Relaxed structures: HfZr2S5Se

Shear strain was applied to HfZr2S5Se between [1-100] and [11-20]. The strain is the decrease of the right angle between them, in hundredths of a radian. Only the atoms relaxed in the strained cells.

HfZr2S5Se (P3m1), +2.25% shear strain between [1-100] and [11-20], relaxed in PBE+D3(BJ) (VASP):
9
Lattice="3.1714 1.8547 0 -3.1305 1.7838 0 0 0 17.3614" pbc="T T T"
S 0.041 3.628 1.446
S 1.071 1.845 4.236
Zr -1.029 1.805 5.666
Se 0.041 3.63 7.333
S 1.07 1.84 10.193
Hf -1.03 1.807 11.629
S 0.041 3.627 13.064
S 1.071 1.842 15.89
Zr -1.03 1.807 17.349

HfZr2S5Se (P3m1), +4.5% shear strain between [1-100] and [11-20], relaxed in PBE+D3(BJ) (VASP):
9
Lattice="3.1919 1.8901 0 -3.11 1.7483 0 0 0 17.3614" pbc="T T T"
S 0.083 3.617 1.446
S 1.09 1.871 4.237
Zr -1.008 1.79 5.666
Se 0.081 3.622 7.334
S 1.09 1.861 10.193
Hf -1.01 1.794 11.63
S 0.083 3.616 13.065
S 1.091 1.865 15.889
Zr -1.009 1.796 17.348

HfZr2S5Se (P3m1), +6.75% shear strain between [1-100] and [11-20], relaxed in PBE+D3(BJ) (VASP):
9
Lattice="3.2124 1.9256 0 -3.0896 1.7129 0 0 0 17.3614" pbc="T T T"
S 0.126 3.606 1.446
S 1.107 1.898 4.236
Zr -0.987 1.775 5.663
Se 0.12 3.614 7.335
S 1.11 1.881 10.193
Hf -0.988 1.781 11.631
S 0.125 3.605 13.066
S 1.111 1.888 15.889
Zr -0.988 1.784 17.348
